Hf4NiP (P4/mcc)

The starting structure is Materials Project mp-1102542.

VASP relaxed the atoms and the lattice in PBE, with PBE PAW potentials (P, Ni_pv, Hf_pv), a 520 eV cutoff, Gaussian smearing of 0.1 eV and 4×4×5 k-points along the computed cell's own vectors. The spins are collinear and spin–orbit coupling is left out, so no moment has an orbital part. An atom's moment is the part within a sphere round it, so the atoms' moments needn't add up to the cell's.

Computing times, on virtual CPUs of a shared Intel Xeon server
Method | k-points | Work | Runs | Total CPU time
PBE (VASP) | 4×4×5 | 1 cell of 12 atoms, relaxed | 7 | 7.1 h
A total includes any relaxation, mostly from another method's geometry, and further runs for band edges, spin states, other properties or references, whose cells and meshes can differ.

The PBE formation energy is against the pure elements, each relaxed by the same method, and has no fitted corrections. In a test on known compounds, such values lay typically 0.05 eV per atom from measured enthalpies, and over 0.18 in one case of ten. It doesn't show whether the crystal is stable against other compounds.

The crystal is tetragonal, P4/mcc (No. 124), with a = 6.414 Å, c = 5.226 Å. These and the sites are of the conventional cell, and the computed one has 12 atoms.

Element | Site | Position | Spin moment in PBE (μB)
P | 2c | 1/2, 1/2, 1/4 | 0.00
Ni | 2a | 0, 0, 1/4 | 0.00
Hf | 8m | 0.1578, 0.3384, 0 | 0.00

Property | Method and value
Net spin moment of the 12-atom cell | PBE gives 0.00 μB
Formation energy | PBE gives −0.651 eV/atom
Volume | PBE gives 17.92 Å³ per atom

In PBE the state given has no atom with a moment of 0.1 μB or more, and no gap or one of under 0.1 eV. Its spins started with sizes of 1.5 μB on Ni. The crystal was first relaxed from a start with parallel spins, and two other patterns of signs were then tried at that geometry. Both ended with much the same moments as the first. An order that wasn't tried may lie lower. The relaxation kept the symmetry of the atoms and their starting spins. Any distortions of under 0.02 Å were then averaged out.